Relaxed structures from a DFT study of interstitial Co in In2O3 (Ia-3)

They can include metastable forms and reference structures, such as a clean host or a free molecule. Learned potentials proposed many of the starting structures, and made any amorphous part.

A periodic cell (CoIn64O96, charge +3), relaxed in r2SCAN:
161
Lattice="-10.1568 -10.1568 0 -10.1568 0 -10.1568 0 -10.1568 -10.1568" pbc="T T T"
O -11.78 -11.545 -19.166
O -16.542 -16.159 -18.891
O -14.06 -13.582 -18.908
In -12.974 -15.427 -17.795
Co -12.692 -12.687 -17.782
In -12.414 -9.958 -17.748
In -15.425 -12.716 -17.49
In -10.129 -7.614 -17.425
O -13.826 -11.325 -16.885
O -8.847 -9.237 -16.653
O -16.222 -18.878 -16.577
O -14.262 -16.658 -16.576
O -16.535 -14.299 -16.646
O -11.326 -11.8 -16.649
O -13.573 -13.82 -16.419
O -18.874 -16.589 -16.202
O -11.567 -8.852 -16.166
In -12.667 -17.462 -15.207
In -15.244 -15.284 -15.235
In -17.778 -13.045 -15.205
In -10.156 -10.151 -15.188
In -7.623 -7.975 -15.225
In -10.148 -5.089 -15.228
In -12.711 -12.412 -15.044
O -13.826 -18.967 -14.273
O -16.664 -16.583 -14.271
O -8.762 -11.511 -14.282
O -13.817 -8.851 -14.313
O -11.562 -13.937 -14.218
O -11.122 -16.679 -13.873
O -16.156 -13.82 -13.925
O -14.296 -11.573 -13.931
O -9.194 -8.73 -13.888
O -11.123 -6.519 -13.882
O -13.884 -16.188 -13.84
O -18.961 -14.27 -13.798
O -8.799 -14.275 -13.791
O -11.496 -11.129 -13.809
O -6.426 -9.195 -13.816
In -15.247 -17.774 -13.046
In -10.129 -12.728 -13.008
In -12.348 -15.259 -12.662
In -17.418 -15.245 -12.7
In -13.043 -10.132 -12.69
In -7.969 -10.149 -12.696
In -2.889 -10.139 -12.727
In -12.346 -5.11 -12.698
In -5.106 -12.672 -12.38
In -10.152 -17.788 -12.334
In -15.244 -12.703 -12.342
In -10.147 -7.614 -12.338
O -8.811 -16.21 -11.572
O -13.893 -14.26 -11.589
O -16.585 -11.126 -11.591
O -6.436 -11.125 -11.593
O -11.498 -9.173 -11.592
O -8.81 -6.043 -11.585
O -11.515 -19.37 -11.548
O -11.122 -13.817 -11.476
O -19.392 -11.585 -11.462
O -9.196 -11.569 -11.503
O -14.264 -8.722 -11.506
O -4.121 -8.722 -11.512
O -6.043 -6.497 -11.502
O -11.093 -3.67 -11.459
O -13.816 -11.491 -11.156
O -3.674 -11.462 -11.171
O -11.57 -16.588 -11.113
O -16.672 -13.895 -11.142
O -6.474 -13.889 -11.106
O -8.739 -8.812 -11.119
O -11.572 -6.39 -11.075
In -12.677 -2.828 -10.352
In -7.617 -17.429 -10.162
In -15.233 -15.224 -10.159
In -12.694 -13.034 -10.152
In -7.65 -12.353 -10.175
In -17.769 -12.35 -10.182
In -15.238 -10.153 -10.161
In -10.168 -10.154 -10.152
In -5.11 -10.13 -10.184
In -12.689 -7.972 -10.163
In -2.572 -7.935 -10.179
In -7.619 -7.268 -10.165
In -10.106 -5.077 -10.164
In -10.151 -15.236 -10.143
In -0.02 -10.139 -10.143
O -8.721 -13.897 -9.176
O -11.592 -11.492 -9.185
O -16.668 -8.807 -9.188
O -6.517 -8.802 -9.189
O -13.82 -6.383 -9.219
O -3.658 -6.4 -9.186
O -8.726 -3.743 -9.181
O -6.095 -11.566 -8.855
O -9.168 -16.672 -8.811
O -14.265 -13.799 -8.822
O -16.232 -11.576 -8.824
O -11.134 -8.726 -8.813
O -0.978 -8.724 -8.812
O -9.205 -6.476 -8.803
O -11.488 -14.268 -8.718
O -8.835 -11.125 -8.732
O -13.901 -9.157 -8.737
O -3.781 -9.143 -8.748
O -6.427 -6.042 -8.745
O -8.848 -0.943 -8.739
O -11.563 -3.898 -8.507
In -10.159 -12.698 -7.951
In -15.261 -7.622 -7.963
In -5.101 -7.587 -7.96
In -9.954 -2.526 -7.893
In -7.967 -15.245 -7.62
In -12.36 -10.163 -7.614
In -17.421 -10.149 -7.614
In -7.303 -10.132 -7.643
In -7.93 -5.112 -7.583
In -2.874 -5.077 -7.616
In -10.135 -7.654 -7.268
In -5.076 -2.543 -7.28
O -13.903 -11.129 -6.513
O -8.808 -9.2 -6.483
O -11.455 -6.097 -6.483
O -1.332 -6.08 -6.493
O -6.398 -4.116 -6.498
O -9.155 -13.82 -6.408
O -11.126 -11.597 -6.409
O -6.03 -8.765 -6.424
O -4.099 -6.515 -6.415
O -9.139 -3.68 -6.37
O -6.515 -1.344 -6.056
O -6.503 -11.502 -6.048
O -11.579 -8.839 -6.041
O -8.719 -6.442 -6.038
O -3.642 -3.748 -6.045
In -12.697 -12.363 -5.078
In -10.159 -10.172 -5.069
In -5.127 -10.162 -5.066
In -7.617 -7.976 -5.06
In -2.543 -7.267 -5.066
In -5.066 -5.087 -5.078
In -7.583 -2.89 -5.053
In -5.085 -0.005 -5.09
In -10.124 -5.116 -5.04
O -8.719 -11.501 -4.089
O -6.495 -6.43 -4.111
O -1.415 -3.751 -4.077
O -4.115 -1.424 -3.756
O -9.194 -8.743 -3.724
O -6.039 -3.675 -3.726
O -11.498 -11.14 -3.642
O -6.426 -9.199 -3.642
O -3.735 -6.069 -3.638
In -10.146 -12.696 -2.891
In -5.086 -7.628 -2.892
In -7.978 -10.151 -2.522
In -7.267 -5.097 -2.533
O -3.738 -4.115 -1.425
O -6.043 -6.516 -1.342
O -8.741 -8.823 -0.951
In -5.08 -5.093 -0.045

A periodic cell (CoIn64O96, charge +1, atomic moments summing to 2 μB), relaxed in r2SCAN:
161
Lattice="-10.1568 -10.1568 0 -10.1568 0 -10.1568 0 -10.1568 -10.1568" pbc="T T T"
O -11.635 -11.542 -19.328
Co -19.122 -19.125 -19.125
O -14.271 -13.818 -18.966
O -16.574 -16.199 -18.902
In -13.041 -15.243 -17.769
In -12.356 -10.147 -17.762
In -15.238 -12.697 -17.431
In -10.242 -7.532 -17.343
O -16.579 -14.276 -16.666
O -13.893 -11.125 -16.663
O -8.828 -9.2 -16.72
O -16.199 -18.902 -16.575
O -14.275 -16.666 -16.579
O -11.127 -11.57 -16.587
O -18.902 -16.575 -16.2
O -13.814 -13.895 -16.207
O -11.595 -8.798 -16.194
In -12.696 -17.431 -15.239
In -15.236 -15.236 -15.236
In -17.768 -13.041 -15.243
In -12.702 -12.356 -15.236
In -10.16 -10.159 -15.239
In -7.618 -7.964 -15.244
In -10.156 -5.065 -15.219
O -13.818 -18.966 -14.271
O -16.666 -16.579 -14.276
O -11.583 -13.894 -14.271
O -8.733 -11.496 -14.278
O -13.812 -8.822 -14.267
O -11.125 -16.663 -13.893
O -16.207 -13.815 -13.895
O -14.271 -11.583 -13.894
O -9.187 -8.731 -13.917
O -11.125 -6.505 -13.895
O -13.895 -16.207 -13.814
O -18.966 -14.27 -13.818
O -8.822 -14.266 -13.813
O -11.501 -11.125 -13.819
O -6.421 -9.189 -13.818
In -15.243 -17.768 -13.041
In -10.162 -12.694 -13.042
In -17.431 -15.238 -12.697
In -12.355 -15.235 -12.702
In -13.042 -10.162 -12.694
In -7.96 -10.16 -12.701
In -2.925 -10.161 -12.724
In -12.353 -5.085 -12.693
In -10.147 -17.761 -12.355
In -15.235 -12.702 -12.356
In -5.085 -12.693 -12.354
In -10.158 -7.621 -12.357
O -11.541 -19.328 -11.635
O -8.797 -16.193 -11.596
O -13.894 -14.271 -11.583
O -16.587 -11.128 -11.57
O -6.417 -11.127 -11.585
O -11.503 -9.187 -11.584
O -8.819 -6.046 -11.585
O -11.125 -13.819 -11.501
O -19.328 -11.634 -11.542
O -9.187 -11.583 -11.503
O -14.278 -8.733 -11.497
O -4.117 -8.73 -11.499
O -6.052 -6.503 -11.502
O -11.126 -3.642 -11.499
O -11.57 -16.587 -11.128
O -16.662 -13.893 -11.125
O -6.505 -13.895 -11.126
O -13.819 -11.501 -11.125
O -3.642 -11.498 -11.127
O -8.736 -8.818 -11.136
O -11.584 -6.418 -11.127
In -7.531 -17.341 -10.242
In -10.159 -15.239 -10.16
In -5.064 -15.218 -10.156
In -12.694 -13.042 -10.162
In -7.62 -12.356 -10.158
In -15.239 -10.16 -10.16
In -10.16 -10.16 -10.16
In -5.077 -10.159 -10.157
In -12.701 -7.961 -10.16
In -2.546 -7.95 -10.161
In -7.62 -7.279 -10.161
In -10.156 -5.077 -10.16
In -5.082 -5.081 -10.162
In -12.724 -2.926 -10.161
In -17.761 -12.356 -10.147
O -8.731 -13.917 -9.187
O -11.584 -11.503 -9.188
O -16.72 -8.828 -9.2
O -6.5 -8.819 -9.189
O -13.817 -6.421 -9.19
O -3.654 -6.419 -9.191
O -8.739 -3.715 -9.18
O -9.199 -16.72 -8.829
O -14.267 -13.812 -8.823
O -16.193 -11.595 -8.798
O -6.045 -11.585 -8.82
O -0.929 -8.757 -8.816
O -11.136 -8.736 -8.818
O -9.189 -6.5 -8.819
O -8.817 -0.93 -8.755
O -11.497 -14.278 -8.733
O -8.818 -11.136 -8.736
O -13.917 -9.187 -8.731
O -3.715 -9.18 -8.74
O -6.422 -6.048 -8.737
O -11.499 -4.117 -8.731
In -10.16 -12.701 -7.961
In -15.243 -7.618 -7.963
In -5.084 -7.619 -7.963
In -10.162 -2.547 -7.95
In -7.964 -15.243 -7.619
In -12.357 -10.158 -7.621
In -7.278 -10.161 -7.62
In -7.963 -5.084 -7.619
In -2.899 -5.072 -7.627
In -17.342 -10.242 -7.532
In -10.16 -7.621 -7.279
In -5.058 -2.565 -7.264
O -13.895 -11.126 -6.506
O -8.819 -9.189 -6.5
O -11.501 -6.052 -6.503
O -1.375 -6 -6.466
O -6.424 -4.115 -6.505
O -9.19 -13.817 -6.421
O -11.126 -11.585 -6.417
O -6.048 -8.737 -6.422
O -4.115 -6.504 -6.424
O -9.191 -3.655 -6.419
O -6.502 -11.502 -6.052
O -11.585 -8.82 -6.046
O -8.737 -6.422 -6.048
O -3.651 -3.744 -6.044
O -6.465 -1.376 -6.001
In -12.693 -12.353 -5.085
In -15.218 -10.156 -5.065
In -10.159 -10.156 -5.077
In -5.081 -10.162 -5.083
In -7.619 -7.963 -5.084
In -2.564 -7.263 -5.058
In -10.162 -5.082 -5.081
In -5.083 -5.083 -5.084
In -7.626 -2.899 -5.072
O -8.73 -11.499 -4.117
O -6.504 -6.424 -4.115
O -1.437 -3.744 -4.111
O -6.419 -9.19 -3.655
O -9.18 -8.74 -3.714
O -3.743 -6.043 -3.652
O -6.043 -3.652 -3.745
O -4.11 -1.436 -3.744
O -11.498 -11.127 -3.642
In -10.161 -12.724 -2.925
In -5.072 -7.626 -2.9
In -7.263 -5.058 -2.565
In -7.949 -10.161 -2.547
O -5.999 -6.465 -1.376
O -3.743 -4.111 -1.437
O -8.756 -8.816 -0.927
In -0.233 -0.233 -0.232

A periodic cell (CoIn64O96, charge +2, atomic moments summing to 2.9 μB), relaxed in r2SCAN:
161
Lattice="-10.1568 -10.1568 0 -10.1568 0 -10.1568 0 -10.1568 -10.1568" pbc="T T T"
O -11.672 -11.522 -19.25
O -16.555 -16.173 -18.89
O -14.171 -13.718 -18.945
In -13.014 -15.411 -17.799
Co -12.696 -12.696 -17.774
In -12.377 -9.981 -17.75
In -15.412 -12.725 -17.46
In -10.133 -7.608 -17.425
O -13.865 -11.228 -16.762
O -8.836 -9.22 -16.659
O -16.217 -18.885 -16.578
O -14.263 -16.682 -16.573
O -16.57 -14.297 -16.641
O -11.22 -11.674 -16.604
O -13.719 -13.871 -16.298
O -18.884 -16.581 -16.2
O -11.563 -8.823 -16.175
In -12.675 -17.454 -15.213
In -15.218 -15.252 -15.237
In -17.784 -13.046 -15.212
In -10.158 -10.174 -15.219
In -7.624 -7.968 -15.229
In -12.72 -12.383 -15.061
O -13.823 -18.969 -14.271
O -16.657 -16.575 -14.277
O -8.746 -11.508 -14.275
O -13.809 -8.838 -14.299
O -11.569 -13.921 -14.241
O -11.118 -16.671 -13.883
O -16.173 -13.811 -13.916
O -14.294 -11.564 -13.904
O -9.199 -8.734 -13.896
O -11.122 -6.509 -13.889
O -13.883 -16.196 -13.826
O -18.968 -14.269 -13.804
O -8.803 -14.273 -13.801
O -11.495 -11.131 -13.791
O -6.426 -9.189 -13.815
In -15.246 -17.77 -13.049
In -10.133 -12.717 -13.016
In -12.347 -15.253 -12.673
In -17.425 -15.242 -12.703
In -13.044 -10.134 -12.687
In -7.97 -10.146 -12.7
In -2.887 -10.14 -12.719
In -12.347 -5.102 -12.705
In -5.101 -12.676 -12.376
In -10.146 -17.78 -12.343
In -15.243 -12.7 -12.344
In -10.15 -7.61 -12.345
O -11.508 -19.354 -11.566
O -8.809 -16.204 -11.577
O -13.892 -14.261 -11.59
O -16.58 -11.123 -11.588
O -6.431 -11.12 -11.591
O -11.499 -9.174 -11.587
O -8.818 -6.036 -11.578
O -11.121 -13.815 -11.488
O -19.375 -11.581 -11.477
O -9.193 -11.568 -11.502
O -14.269 -8.727 -11.503
O -4.116 -8.722 -11.509
O -6.047 -6.498 -11.504
O -11.097 -3.671 -11.488
O -3.666 -11.472 -11.151
O -11.568 -16.581 -11.121
O -16.665 -13.894 -11.14
O -6.488 -13.884 -11.117
O -13.813 -11.495 -11.142
O -8.738 -8.808 -11.124
O -11.582 -6.397 -11.093
In -12.671 -2.853 -10.331
In -7.61 -17.425 -10.163
In -15.233 -15.227 -10.163
In -12.694 -13.036 -10.156
In -17.763 -12.347 -10.181
In -7.64 -12.348 -10.174
In -15.234 -10.157 -10.158
In -10.165 -10.15 -10.155
In -5.102 -10.133 -10.18
In -0.016 -10.141 -10.155
In -12.693 -7.971 -10.165
In -2.559 -7.938 -10.179
In -7.623 -7.264 -10.167
In -10.15 -15.234 -10.149
In -10.142 -5.075 -10.139
O -8.723 -13.892 -9.182
O -11.586 -11.493 -9.187
O -16.664 -8.811 -9.192
O -6.512 -8.803 -9.194
O -13.828 -6.413 -9.217
O -3.657 -6.409 -9.192
O -8.712 -3.739 -9.183
O -9.174 -16.665 -8.815
O -14.265 -13.806 -8.821
O -16.217 -11.58 -8.821
O -6.072 -11.571 -8.842
O -11.132 -8.725 -8.814
O -0.971 -8.711 -8.819
O -9.198 -6.486 -8.805
O -8.821 -0.939 -8.751
O -11.492 -14.265 -8.727
O -8.825 -11.122 -8.737
O -13.898 -9.174 -8.735
O -3.762 -9.162 -8.743
O -6.424 -6.042 -8.745
O -11.526 -4.008 -8.63
In -10.158 -12.694 -7.957
In -15.258 -7.628 -7.967
In -5.094 -7.594 -7.966
In -9.979 -2.511 -7.932
In -7.972 -15.244 -7.62
In -12.357 -10.159 -7.616
In -17.42 -10.149 -7.615
In -7.296 -10.135 -7.639
In -7.938 -5.101 -7.596
In -2.878 -5.077 -7.619
In -10.14 -7.641 -7.27
In -5.076 -2.542 -7.279
O -13.899 -11.127 -6.509
O -8.811 -9.194 -6.491
O -11.473 -6.074 -6.492
O -1.337 -6.062 -6.5
O -6.409 -4.114 -6.499
O -9.174 -13.813 -6.415
O -11.126 -11.587 -6.414
O -6.036 -8.75 -6.431
O -4.103 -6.511 -6.421
O -9.162 -3.665 -6.393
O -6.523 -11.497 -6.052
O -6.511 -1.344 -6.054
O -11.577 -8.827 -6.043
O -8.722 -6.432 -6.041
O -3.649 -3.743 -6.048
In -12.698 -12.357 -5.08
In -10.158 -10.165 -5.072
In -5.093 -10.161 -5.097
In -7.612 -7.972 -5.068
In -2.541 -7.264 -5.07
In -10.132 -5.103 -5.055
In -5.069 -5.085 -5.08
In 0 -5.078 -5.078
In -7.594 -2.888 -5.062
In -5.085 -0.002 -5.087
O -8.726 -11.499 -4.096
O -6.497 -6.427 -4.111
O -1.422 -3.741 -4.094
O -6.417 -9.2 -3.657
O -9.188 -8.738 -3.731
O -6.042 -3.668 -3.734
O -4.113 -1.421 -3.748
O -11.499 -11.132 -3.646
O -3.735 -6.062 -3.649
In -10.148 -12.693 -2.892
In -5.084 -7.626 -2.89
In -7.967 -10.151 -2.533
In -7.264 -5.09 -2.535
O -3.74 -4.105 -1.445
O -6.035 -6.501 -1.34
O -8.735 -8.818 -0.959
In -5.076 -5.062 -0.017

A periodic cell (CoIn64O96, charge +4, atomic moments summing to 1 μB), relaxed in r2SCAN:
161
Lattice="-10.1568 -10.1568 0 -10.1568 0 -10.1568 0 -10.1568 -10.1568" pbc="T T T"
O -11.877 -11.576 -19.103
O -16.54 -16.153 -18.898
O -14.023 -13.516 -18.894
In -12.961 -15.47 -17.792
Co -12.695 -12.696 -17.774
In -12.43 -9.923 -17.756
In -15.469 -12.714 -17.509
In -10.123 -7.613 -17.426
O -13.816 -11.368 -16.955
O -11.367 -11.874 -16.655
O -8.851 -9.24 -16.651
O -16.222 -18.874 -16.577
O -14.266 -16.655 -16.575
O -16.522 -14.304 -16.649
O -13.511 -13.816 -16.447
O -18.87 -16.588 -16.204
O -11.571 -8.869 -16.166
In -12.662 -17.468 -15.202
In -15.263 -15.307 -15.224
In -17.779 -13.045 -15.202
In -10.147 -10.13 -15.164
In -7.621 -7.976 -15.227
In -10.147 -5.088 -15.226
In -12.713 -12.43 -15
O -13.828 -18.964 -14.276
O -16.672 -16.588 -14.265
O -8.765 -11.508 -14.284
O -13.819 -8.851 -14.317
O -11.558 -13.946 -14.208
O -11.123 -16.674 -13.877
O -16.153 -13.821 -13.93
O -14.304 -11.571 -13.948
O -9.187 -8.72 -13.883
O -11.124 -6.522 -13.883
O -13.884 -16.188 -13.843
O -18.961 -14.266 -13.792
O -8.797 -14.269 -13.796
O -11.497 -11.125 -13.814
O -6.424 -9.196 -13.818
In -15.248 -17.777 -13.045
In -10.123 -12.729 -13.002
In -12.351 -15.261 -12.654
In -17.416 -15.244 -12.7
In -13.045 -10.124 -12.691
In -7.966 -10.144 -12.694
In -2.883 -10.131 -12.737
In -12.346 -5.112 -12.701
In -5.112 -12.663 -12.39
In -10.144 -17.773 -12.346
In -15.246 -12.703 -12.342
In -10.148 -7.614 -12.338
O -8.81 -16.197 -11.574
O -13.895 -14.254 -11.593
O -16.587 -11.126 -11.6
O -6.437 -11.124 -11.595
O -11.498 -9.17 -11.597
O -8.804 -6.049 -11.595
O -11.507 -19.362 -11.549
O -11.124 -13.812 -11.474
O -19.395 -11.572 -11.462
O -9.197 -11.563 -11.506
O -14.267 -8.714 -11.508
O -4.112 -8.718 -11.515
O -6.039 -6.496 -11.503
O -11.087 -3.664 -11.444
O -13.821 -11.486 -11.167
O -3.677 -11.446 -11.183
O -11.563 -16.585 -11.116
O -16.676 -13.895 -11.144
O -6.469 -13.885 -11.108
O -8.74 -8.811 -11.118
O -11.572 -6.384 -11.075
In -12.678 -2.804 -10.391
In -10.129 -20.243 -10.167
In -7.613 -17.416 -10.165
In -15.23 -15.222 -10.161
In -12.695 -13.028 -10.153
In -7.658 -12.352 -10.182
In -17.769 -12.348 -10.19
In -10.17 -10.153 -10.152
In -15.244 -10.148 -10.166
In -5.118 -10.117 -10.197
In -12.689 -7.972 -10.168
In -2.572 -7.925 -10.189
In -7.615 -7.269 -10.17
In -10.084 -5.089 -10.184
In -10.152 -15.23 -10.143
O -8.719 -13.896 -9.175
O -11.595 -11.487 -9.187
O -16.677 -8.804 -9.188
O -6.516 -8.798 -9.19
O -13.82 -6.366 -9.226
O -3.654 -6.396 -9.189
O -8.736 -3.738 -9.188
O -6.103 -11.559 -8.868
O -9.169 -16.675 -8.815
O -14.265 -13.796 -8.826
O -16.244 -11.572 -8.829
O -3.789 -9.131 -8.754
O -11.138 -8.721 -8.817
O -0.968 -8.737 -8.816
O -9.204 -6.471 -8.806
O -6.428 -6.038 -8.75
O -11.486 -14.265 -8.716
O -8.838 -11.124 -8.733
O -13.906 -9.147 -8.741
O -8.868 -0.931 -8.743
O -11.575 -3.867 -8.436
In -15.268 -7.623 -7.966
In -5.103 -7.576 -7.961
In -10.159 -12.695 -7.95
In -9.921 -2.522 -7.883
In -7.31 -10.123 -7.651
In -7.971 -15.246 -7.623
In -12.363 -10.161 -7.617
In -17.42 -10.146 -7.612
In -7.924 -5.113 -7.584
In -2.871 -5.074 -7.618
In -10.131 -7.66 -7.274
In -5.075 -2.54 -7.285
O -13.905 -11.127 -6.518
O -8.807 -9.198 -6.484
O -11.445 -6.105 -6.48
O -1.328 -6.089 -6.493
O -6.396 -4.111 -6.502
O -9.146 -13.82 -6.406
O -11.127 -11.597 -6.409
O -6.03 -8.765 -6.428
O -4.096 -6.514 -6.417
O -9.131 -3.677 -6.367
O -6.515 -1.34 -6.06
O -6.499 -11.497 -6.047
O -11.581 -8.84 -6.046
O -8.719 -6.438 -6.045
O -3.639 -3.748 -6.048
In -12.696 -12.364 -5.082
In -15.239 -10.162 -5.092
In -10.162 -10.171 -5.074
In -5.15 -10.147 -5.05
In -7.619 -7.967 -5.065
In -2.545 -7.263 -5.067
In -5.064 -5.083 -5.083
In -7.576 -2.884 -5.053
In -10.117 -5.119 -5.038
O -8.715 -11.497 -4.091
O -6.494 -6.425 -4.117
O -1.414 -3.749 -4.068
O -4.111 -1.424 -3.761
O -9.195 -8.74 -3.732
O -6.038 -3.673 -3.729
O -11.496 -11.138 -3.642
O -6.43 -9.187 -3.64
O -3.736 -6.065 -3.638
In -10.145 -12.689 -2.893
In -5.086 -7.621 -2.897
In -7.975 -10.148 -2.535
In -7.268 -5.092 -2.541
O -6.047 -6.516 -1.352
O -3.737 -4.11 -1.42
O -8.719 -8.805 -0.969
In -5.087 -5.106 -0.071

A periodic cell (CoIn32O48, charge +4, atomic moments summing to 1 μB), relaxed in r2SCAN:
81
Lattice="0 0 -10.1568 0 10.1568 0 10.1568 0 0" pbc="T T T"
In 10.107 0.014 -10.128
In 4.996 5.09 -10.103
In 7.532 7.299 -10.056
In 2.501 8.04 -10.114
In 5.01 10.143 -10.124
O 3.627 1.344 -9.141
O 1.323 6.504 -9.129
O 8.68 8.864 -9.118
O 6.677 3.854 -9.015
O 9.123 1.651 -8.78
O 0.825 3.775 -8.81
In 8.851 3.988 -8.795
O 4.095 8.711 -8.785
O 6.373 1.029 -8.727
O 3.65 4.094 -8.714
O 1.292 9.251 -8.676
O 5.939 6.336 -8.588
O 8.473 6.075 -8.48
In 5.031 2.573 -7.921
In 10.09 7.693 -7.869
In 7.89 0.066 -7.555
In 2.141 5.115 -7.563
In 2.903 10.15 -7.576
Co 6.966 5.242 -7.464
In 4.995 7.664 -7.193
In 0.186 2.328 -7.139
O 8.531 4.268 -6.624
O 5.991 3.921 -6.532
O 6.375 9.193 -6.47
O 1.415 0.877 -6.37
O 4.128 1.493 -6.367
O 3.67 6.086 -6.445
O 0.898 6.509 -6.384
O 9.141 8.822 -6.367
O 6.541 6.392 -6.1
O 8.748 1.427 -6.02
O 1.312 3.725 -6.02
O 3.616 8.847 -5.991
In 7.564 2.947 -5.08
In 7.595 8.001 -5.061
In 5.041 0.017 -5.026
In 10.116 0.013 -4.984
In 2.539 2.207 -4.997
In 10.074 5.128 -5.042
In 5.012 5.15 -5.03
In 2.473 7.316 -5.022
O 6.484 1.385 -4.123
O 3.635 3.77 -4.112
O 8.66 6.457 -4.067
O 1.386 8.842 -4.053
O 0.933 1.454 -3.699
O 9.107 3.708 -3.696
O 6.369 4.159 -3.668
O 4.083 6.556 -3.704
O 6.013 8.72 -3.712
O 3.707 0.988 -3.606
O 1.276 6.059 -3.579
O 8.768 9.216 -3.618
In 5.043 2.559 -2.899
In 10.105 7.684 -2.878
In 2.926 5.103 -2.568
In 2.163 0.016 -2.497
In 7.869 5.135 -2.509
In 7.21 10.136 -2.546
In 10.097 2.526 -2.191
In 5.027 7.643 -2.14
O 1.409 4.03 -1.516
O 8.745 0.983 -1.403
O 5.937 1.379 -1.372
O 3.691 9.199 -1.389
O 4.135 3.66 -1.304
O 6.367 6.058 -1.299
O 9.105 6.574 -1.295
O 0.908 8.735 -1.29
O 1.35 1.355 -0.919
O 3.555 6.418 -0.906
O 6.458 8.818 -0.902
O 8.755 3.803 -0.821
In 0.395 5.404 -0.435
In 7.443 2.077 -0.122
In 2.542 2.842 -0.013

A periodic cell (CoIn32O48, charge +4, atomic moments summing to 1 μB), relaxed in r2SCAN:
81
Lattice="0 0 -10.1568 0 10.1568 0 10.1568 0 0" pbc="T T T"
In 7.579 7.254 -10.151
O 3.625 1.332 -9.198
O 6.504 3.747 -9.202
O 1.439 6.463 -9.19
O 6.364 1.069 -8.85
O 0.969 3.734 -8.86
O 8.784 8.989 -8.929
O 9.529 1.33 -8.813
O 3.724 4.111 -8.764
O 8.774 6.049 -8.763
O 6.02 6.509 -8.819
O 4.031 8.715 -8.838
O 1.16 9.286 -8.58
In 5.004 2.595 -7.969
In 10.149 7.396 -7.934
In 2.24 5.069 -7.626
In 7.224 5.069 -7.625
In 2.957 10.146 -7.626
In 7.507 10.146 -7.629
Co 10.013 10.148 -7.623
In 10.148 2.744 -7.319
In 5.003 7.542 -7.283
O 1.161 0.853 -6.674
O 8.772 4.087 -6.486
O 3.724 6.027 -6.487
O 4.034 1.421 -6.414
O 6.02 3.627 -6.431
O 0.97 6.403 -6.393
O 9.535 8.806 -6.439
O 6.366 9.068 -6.403
O 8.79 1.14 -6.329
O 1.439 3.674 -6.063
O 3.627 8.806 -6.054
O 6.503 6.39 -6.049
In 7.578 2.886 -5.097
In 5.077 5.08 -5.068
In 2.529 7.262 -5.057
In 2.588 2.249 -5.038
In 0.017 5.029 -5.03
In 7.53 7.873 -4.964
In 5.012 10.123 -5.023
In 10.125 0.027 -4.858
O 6.547 1.303 -4.199
O 3.669 3.76 -4.108
O 8.743 6.392 -4.107
O 1.426 8.818 -4.052
O 1.008 1.466 -3.787
O 9.167 3.596 -3.773
O 6.423 4.1 -3.664
O 4.11 6.509 -3.748
O 6.016 8.731 -3.689
O 3.754 0.992 -3.646
O 1.342 6.028 -3.647
O 8.772 9.136 -3.647
In 5.088 2.567 -2.906
In 0.021 7.563 -2.878
In 2.899 5.069 -2.548
In 7.945 5.07 -2.546
In 2.256 10.148 -2.547
In 7.231 10.146 -2.547
In 0.021 2.575 -2.217
In 5.089 7.57 -2.189
O 3.754 9.146 -1.451
O 8.773 1.001 -1.448
O 6.016 1.405 -1.406
O 1.341 4.111 -1.448
O 6.425 6.039 -1.428
O 4.11 3.628 -1.347
O 9.167 6.545 -1.321
O 1.007 8.673 -1.308
O 1.427 1.321 -1.042
O 8.742 3.746 -0.989
O 3.669 6.377 -0.989
O 6.544 8.834 -0.896
In 10.127 10.112 -0.235
In 5.01 0.014 -0.071
In 7.531 2.264 -0.132
In 0.015 5.109 -0.065
In 2.586 7.887 -0.059
In 2.529 2.878 -0.038
In 5.077 5.058 -0.027

A periodic cell (CoIn32O48, charge +4, atomic moments summing to 1 μB), relaxed in r2SCAN:
81
Lattice="0 0 -10.1568 0 10.1568 0 10.1568 0 0" pbc="T T T"
In 5.097 5.12 -10.155
In 5.087 10.114 -10.146
O 6.472 3.736 -9.169
O 1.41 6.44 -9.157
O 8.686 8.735 -9.15
O 3.267 1.312 -9.103
Co 1.221 1.237 -8.907
O 1.318 9.445 -8.856
O 9.491 1.271 -8.82
O 1.013 3.333 -8.843
O 6.051 6.504 -8.81
O 4.094 8.722 -8.798
O 6.436 1.007 -8.749
O 3.736 4.102 -8.744
O 8.833 5.966 -8.74
In 5.071 2.577 -7.901
In 10.093 7.544 -7.916
In 2.243 5.082 -7.584
In 7.239 5.093 -7.604
In 7.954 10.125 -7.605
In 3.004 9.989 -7.466
In 5.12 7.584 -7.251
In 10.013 2.72 -7.136
O 1.31 1.043 -6.858
O 3.759 6.038 -6.5
O 6.422 9.2 -6.508
O 4.093 1.401 -6.422
O 6.037 3.657 -6.393
O 8.755 4.199 -6.424
O 0.981 6.484 -6.423
O 9.207 8.753 -6.421
O 8.727 1.37 -6.082
O 1.409 3.748 -6.043
O 6.517 6.427 -6.037
O 3.724 8.759 -5.967
In 5.117 0 -5.055
In 10.122 0.015 -5.08
In 2.57 2.251 -5.08
In 5.101 5.107 -5.05
In 2.55 7.239 -5.069
In 7.612 7.963 -5.068
In 7.586 2.909 -5.033
In 0 5.112 -5.032
O 1.411 8.838 -4.204
O 6.506 1.345 -4.103
O 3.656 3.76 -4.115
O 8.718 6.428 -4.107
O 3.731 0.985 -3.683
O 1.001 1.411 -3.712
O 9.196 3.65 -3.729
O 1.346 6.062 -3.651
O 4.116 6.521 -3.73
O 6.046 8.725 -3.733
O 6.423 4.117 -3.636
O 8.816 9.218 -3.636
In 10.142 7.596 -2.952
In 5.084 2.554 -2.917
In 2.902 5.122 -2.568
In 2.243 10.082 -2.63
In 7.206 10.142 -2.561
In 7.958 5.093 -2.543
In 10.124 2.558 -2.193
In 5.089 7.612 -2.196
O 8.732 1.004 -1.443
O 4.179 3.715 -1.387
O 1.355 4.092 -1.438
O 6.419 6.045 -1.433
O 1.012 8.694 -1.43
O 3.733 9.218 -1.406
O 5.956 1.41 -1.325
O 9.207 6.524 -1.341
O 3.648 6.427 -0.96
O 6.521 8.814 -0.95
O 8.741 3.737 -0.946
O 1.265 1.329 -0.668
In 9.857 9.834 -0.304
In 7.519 2.253 -0.076
In 2.674 3.025 -0.136
In 0.006 5.084 -0.032
In 7.591 7.203 -0.012
In 2.552 7.958 -0.028
